Relaxed structures: CSi3

Biaxial strain was applied to CSi3 in the (0001) plane. Positive strain is tensile. The atoms and the rest of the lattice relaxed, so that the only stress is the imposed one.

CSi3 (R3m), -2.4% biaxial strain in the (0001) plane, relaxed in PBE (GPAW):
{"group": "R3m", "cell": {"a": 3.324, "c": 18.079}, "sites": [["C", "3a", 0, 0, 0.1257], ["Si", "3a", 0, 0, 0.2319], ["Si", "3a", 0, 0, 0.631], ["Si", "3a", 0, 0, 0.7614]]}

CSi3 (R3m), -1.2% biaxial strain in the (0001) plane, relaxed in PBE (GPAW):
{"group": "R3m", "cell": {"a": 3.364, "c": 17.912}, "sites": [["C", "3a", 0, 0, 0.1257], ["Si", "3a", 0, 0, 0.2329], ["Si", "3a", 0, 0, 0.6299], ["Si", "3a", 0, 0, 0.7614]]}

CSi3 (R3m), +1.2% biaxial strain in the (0001) plane, relaxed in PBE (GPAW):
{"group": "R3m", "cell": {"a": 3.446, "c": 17.642}, "sites": [["C", "3a", 0, 0, 0.8741], ["Si", "3a", 0, 0, 0.2387], ["Si", "3a", 0, 0, 0.3721], ["Si", "3a", 0, 0, 0.765]]}

CSi3 (R3m), +2.4% biaxial strain in the (0001) plane, relaxed in PBE (GPAW):
{"group": "R3m", "cell": {"a": 3.487, "c": 17.55}, "sites": [["C", "3a", 0, 0, 0.874], ["Si", "3a", 0, 0, 0.2388], ["Si", "3a", 0, 0, 0.3729], ["Si", "3a", 0, 0, 0.7643]]}

CSi3 (R3m), +2.4% biaxial strain in the (0001) plane, other dimensions held, relaxed in PBE (GPAW):
{"group": "R3m", "cell": {"a": 3.487, "c": 17.757}, "sites": [["C", "3a", 0, 0, 0.8737], ["Si", "3a", 0, 0, 0.2389], ["Si", "3a", 0, 0, 0.3728], ["Si", "3a", 0, 0, 0.7646]]}
